Crystal record: ZrAuAg2 (I-4m2)

The starting structure is a calculated one from the Alexandria database (agm003166497).

The geometry is from r2SCAN (our DFT code, 500 eV cutoff) under symmetry constraints. Values from PBEsol (our DFT code) follow a separate relaxation.

Computing times, on virtual CPUs of a shared AMD EPYC server
Method | k-points | One run
r2SCAN (our DFT code) | 12×12×12 | 80 s on 1 CPU
r2SCAN (VASP) | 12×12×12 | not given
PBEsol (our DFT code) | 12×12×12 | 53 s on 1 CPU
r2SCAN+SOC (our DFT code) | 12×12×12 | 90 s on 2 CPUs
r2SCAN-L (VASP) | 12×12×12 | not given
HSE06 (our DFT code) | 10×10×10 | 49 s on 8 CPUs
HSE12s (our DFT code) | 10×10×10 | 58 s on 8 CPUs
One run is the wall time to compute the 4-atom cell from scratch, at fixed geometry with those k-points, plus any analysis of its bands, orbitals and charges, which differs between methods.

The plasma energy is the unscreened one, from the bands' slopes on the Fermi surface, which was sampled on a fine grid of its own, and not on the k-mesh. It is not the plasmon's energy, which is shifted by transitions between bands. Among metals that have been measured, Drude fits to optical data mostly come within 10% of such values for simple and noble metals. They are up to about 40% lower for transition metals and their compounds, and lower still for strongly correlated ones. The mean over directions is a root mean square. Spin-orbit coupling can matter with Au: in tests on metals with 5d elements, it lowered the plasma energy by 5% typically and 17% at most. The product ρλ of resistivity and mean free path follows from the Fermi surface alone, which was sampled on a fine grid of its own, and not on the k-mesh. It assumes one mean free path λ for all electrons, and gives neither ρ nor λ by itself. The smaller it is, the less resistivity a thin film's or wire's surfaces add. As a guide to real films it is rough: among metals that have been measured, fits to resistivity against thickness match it for some, and are larger for most, at times tenfold. The mean over directions is a harmonic one, and can be far from the value in any one direction: here the values in the basal plane and along c differ by a factor of up to 1.5. Spin-orbit coupling can matter with Au: in tests on W and Pt, it raised ρλ by 10 to 25%.

Tetragonal, I-4m2 (No. 119), with a = 4.460 Å, c = 7.373 Å
Zr 2a (0, 0, 0)
Ag 2b (0, 0, 1/2), 2d (1/2, 0, 1/4)
Au 2c (0, 1/2, 1/4)

At 0 K, PBEsol finds an imaginary vibration in a supercell of 256 atoms, which may only come from too few k-points.

Formation energy (eV/atom): r2SCAN gives −0.222, PBEsol gives −0.252
Volume per atom (Å³): r2SCAN gives 18.33, PBEsol gives 17.81
Drude plasma energy (mean over directions), in eV: r2SCAN gives 4.50, PBEsol gives 4.55
Resistivity times mean free path, ρλ (mean over directions), in 10⁻¹⁶ Ω m²: r2SCAN gives 12.3, PBEsol gives 11.6

It has no band gap in r2SCAN. It has none in HSE06 or HSE12s either.